PbMnF6 (R-3)

This crystal was built from PbReF6 (R-3) by replacing Re by Mn.

How was it computed?
Our DFT code relaxed the cell in PBEsol, with our DFT code's soft PAW datasets, plane waves to 420 eV, Gaussian smearing of 0.1 eV. A copy was also relaxed with the hybrid HSE06 (our DFT code) and the machine-learned potential MACE-MPA-0.

Computing times, on virtual CPUs of a shared Intel Xeon server
Method | k-points | One run
PBEsol (our DFT code) | 8×8×8 | 3.3 min on 1 CPU
r2SCAN (our DFT code) | 8×8×8 | 2.4 min on 1 CPU
HSE06 (our DFT code) | 8×8×8 | 1.8 min on 16 CPUs
DD-RSH-CAM (VASP) | 4×4×4 | not given
HSE06 (VASP) | 4×4×4 | not given
MACE-MPA-0 | n/a | under 1 s on 1 CPU
PBEsol+DMFT (w2dynamics) | 8×8×8 | not given
One run is the wall time to compute the 8-atom cell from scratch, at fixed geometry with those k-points, plus any analysis of its bands, orbitals and charges, which differs between methods. One run of DD-RSH-CAM (VASP) leaves out the run for its permittivity. DMFT's k-points and times are for primitive cells, which can have fewer atoms, and one run covers its bands and all the iterations of its loop.

Spin-orbit coupling is left out of the properties listed below, though the crystal holds Pb. The formation energy's elemental references include antiferromagnetic fcc Mn. Bulk PbMnF6 was computed with parallel spins. At its relaxed geometry under PBEsol, the lower of two antiparallel starts ends within 15 meV per magnetic atom, so the true order is left open.

What does the calculation predict?
Property | PBEsol | HSE06 | MACE-MPA-0
Band gap (eV) | 2.09 | 4.03 | n/a
Formation energy (eV/atom) | −2.387 | −2.481 | n/a
Spin moment per atom (μB) | 0.38 | 0.38 | n/a
Volume per atom (Å³) | 15.28 | 17.30 | 15.61

In PBEsol the valence edge is mainly Mn d and F p; the conduction edge is mainly Mn d. The hybrid DD-RSH-CAM in the program VASP disagrees on the band gap, giving 5.21 eV. Dynamical mean-field theory (PBEsol+DMFT in w2dynamics; U = 6.8 eV and J = 0.76 eV on Mn d; a static U of 12 eV on F p) describes the paramagnet at 600 K. Such results depend on U and J, and a gap is typically 0.6 eV off. The paramagnet is an insulator, whose states are 4% Mn d just below the gap and 86% just above. It has a gap of about 2.6 eV and unscreened d moments of up to 3.0 μB.

What is known of its stability?
At 0 K, PBEsol finds no imaginary vibration at the zone centre, though MACE-MPA-0 finds almost no stiffness against one strain.

Where are the atoms?
The crystal is trigonal (R-3). Its primitive cell in extended XYZ format, in Å:
8
Lattice="2.6864 1.551 4.89 -2.6864 1.551 4.89 0 -3.102 4.89" pbc="T T T"
F 1.475 -0.062 6.286
F -1.475 0.062 8.384
F -0.791 -1.247 6.286
F 0.791 1.247 8.384
F -0.684 1.308 6.286
F 0.684 -1.308 8.384
Mn 0 0 7.335
Pb 0 0 0